Hexagonal NaLiO2 from first principles

This crystal was derived from LiO (P-6m2) by replacing 50% of the Li by Na in an ordered pattern.

How was it computed?
We optimised the atoms and lattice with plane-wave r2SCAN in our DFT code, keeping the symmetry. We then ran RPA@r2SCAN (VASP) on the result. For comparison we relaxed it with the hybrid HSE06 (VASP) and PBEsol (Quantum ESPRESSO).

Computing times, on virtual CPUs of a shared AMD EPYC server
Method | k-points | One run
r2SCAN (our DFT code) | 9×9×7 | 14 s on 1 CPU
r2SCAN (VASP) | 9×9×7 | not given
PBEsol (Quantum ESPRESSO) | 9×9×7 | not given
TPSS (VASP) | 9×9×7 | not given
HSE06 (VASP) | 10×10×8 | not given
HISS (our DFT code) | 9×9×7 | 20 s on 2 CPUs
RPA@r2SCAN (VASP) | n/a | not given
One run is the wall time to compute the 4-atom cell from scratch, at fixed geometry with those k-points, plus any analysis of its bands, orbitals and charges, which differs between methods. HSE06 (VASP) takes its exact exchange from every second k-point along each axis. The RPA's time for a cell covers about twenty starts of its program, on the primitive cell and several k-meshes, which count as one run.

The RPA's numerical error is about 5 meV per atom in a crystal with a clear gap and 15 in one without, or at times three times that, so it doesn't resolve smaller differences.

What does the calculation predict?
Property | r2SCAN | HSE06 | PBEsol | RPA@r2SCAN
Band gap (eV) | 2.26 | 3.87 | 1.61 | n/a
Formation energy (eV/atom) | −1.146 | −1.057 | −1.051 | −1.251
Volume per atom (Å³) | 10.90 | 11.05 | 10.89 | n/a
Harmonic-mean electron mass (m_e) | 0.645 | n/a | 0.657 | n/a
Harmonic-mean hole mass (m_e) | 2.39 | n/a | 2.34 | n/a

In r2SCAN the gap is indirect; the valence edge is mainly O p. The hybrid HISS in our DFT code disagrees on the band gap, giving 5.14 eV. The cohesive energies that follow leave out zero-point motion and spin-orbit coupling. Auxiliary-field quantum Monte Carlo (AFQMC, in our DFT code with VASP) gives a cohesive energy of 3.25 ± 0.05 eV/atom at the r2SCAN geometry, while PBEsol gives 3.45, r2SCAN gives 3.20, Hartree-Fock gives 1.52 and the RPA on Hartree-Fock's orbitals gives 2.84.

What is known of its stability?
At 0 K, BEEF-vdW in the program VASP finds it unstable, with imaginary vibration at the zone centre (down to 175i cm⁻¹).

Where are the atoms?
The crystal is hexagonal (P-6m2). Its primitive cell in fractional coordinates:
a, b, c = 3.527, 3.527, 4.049 Å; α, β, γ = 90°, 90°, 120°
Na 0 0 0
Li 0.3333 0.6667 0.5
O 0.6667 0.3333 0.193
O 0.6667 0.3333 0.807